Monoclinic VMo3Te4S4 from first principles

This crystal was modelled from MoTe2 (P21/m) by replacing 25% of the Mo by V in an ordered pattern, then replacing 50% of the Te by S in an ordered pattern.

We optimised the atoms and lattice with plane-wave r2SCAN+D3(BJ) in our DFT code, keeping the symmetry. We then ran vdW-DF-cx (VASP) on the result. For comparison we relaxed it with rVV10 (our DFT code).

Computing times, on virtual CPUs of a shared Intel Xeon (Granite Rapids) server
Method | k-points | One run
r2SCAN+D3(BJ) (our DFT code) | 5×9×2 | 4.2 min on 1 CPU
r2SCAN+D3(BJ) (VASP) | 5×9×2 | not given
rVV10 (our DFT code) | 5×9×2 | 3.2 min on 1 CPU
vdW-DF-cx (VASP) | 5×9×2 | not given
r2SCAN+rVV10+SOC (our DFT code) | 5×9×2 | 9.8 min on 4 CPUs
One run is the wall time to compute the 12-atom cell from scratch, at fixed geometry with those k-points, plus any analysis of its bands, orbitals and charges, which differs between methods.

The formation energy's elemental references include the S8 molecule. The density of states is a broadened average over interpolated bands, and can be 20% or more from the value at the Fermi level itself.

The crystal is monoclinic (Pm). Its primitive cell in extended XYZ format, in Å:
12
Lattice="-5.9843 0 -0.3258 0 -3.2644 0 0.1464 0 13.1187" pbc="T T T"
V -1.183 -0.816 12.9
Mo -4.888 -2.448 12.84
Mo -1.59 -2.448 6.445
Mo -3.875 -0.816 6.496
S -3.37 -0.816 11.812
S -5.855 -0.816 1.248
S -2.171 -0.816 4.828
S -0.242 -0.816 7.716
Te -2.809 -2.448 1.471
Te -0.409 -2.448 10.936
Te -3.307 -2.448 8.561
Te -5.182 -2.448 4.623

Property | Method and value
Formation energy (eV/atom) | r2SCAN+D3(BJ) gives −0.622, rVV10 gives −0.528
Volume per atom (Å³) | r2SCAN+D3(BJ) gives 21.34, rVV10 gives 22.22
Density of states within 0.4 eV of E_F (states/eV per atom) | r2SCAN+D3(BJ) gives 0.35, rVV10 gives 0.44, vdW-DF-cx gives 0.41

It has no band gap in r2SCAN+D3(BJ).

Its r2SCAN+D3(BJ) energy of mixing from VMo3Te8 and VMo3S8 in the Pm structure is −17 meV/atom.